Relaxed structures: IrCu2Al3

Films of IrCu2Al3 with (010) faces were cut to different thicknesses. Each has the bulk's composition, and bare surfaces. Indices refer to the conventional cell of the ordered crystal (Cmmm). On the cubic axes of the simpler crystal in which Cu and Ir aren't told apart, (010) is of the type {110}. The in-plane lattice was held at the bulk's, and all atoms relaxed.

The (010) surface of IrCu2Al3 (Cmmm), 6.3 Å film, relaxed in PBEsol (VASP):
6
Lattice="2.9781 0 0 0 4.1997 0 0 0 17.2499" pbc="T T F"
Al 1.489 0 6.476
Cu 0 2.1 6.511
Ir 0 0 8.625
Al 1.489 2.1 8.625
Cu 0 2.1 10.739
Al 1.489 0 10.774

The (010) surface of IrCu2Al3 (Cmmm), 12.5 Å film, relaxed in PBEsol (VASP):
12
Lattice="2.9781 0 0 0 4.1997 0 0 0 23.511" pbc="T T F"
Cu 0 2.1 6.394
Al 1.489 0 6.462
Al 1.489 2.1 8.466
Ir 0 0 8.692
Cu 0 2.1 10.612
Al 1.489 0 10.776
Al 1.489 2.1 12.735
Cu 0 0 12.899
Ir 0 2.1 14.819
Al 1.489 0 15.045
Al 1.489 2.1 17.049
Cu 0 0 17.117

The (010) surface of IrCu2Al3 (Cmmm), 18.8 Å film, relaxed in PBEsol (VASP):
18
Lattice="2.9781 0 0 0 4.1997 0 0 0 29.7721" pbc="T T F"
Al 1.489 0 6.444
Cu 0 2.1 6.373
Al 1.489 2.1 8.456
Ir 0 0 8.678
Cu 0 2.1 10.625
Al 1.489 0 10.745
Al 1.489 2.1 12.74
Cu 0 0 12.828
Al 1.489 0 14.886
Ir 0 2.1 14.886
Cu 0 0 16.944
Al 1.489 2.1 17.032
Al 1.489 0 19.027
Cu 0 2.1 19.147
Ir 0 0 21.094
Al 1.489 2.1 21.316
Al 1.489 0 23.328
Cu 0 2.1 23.399
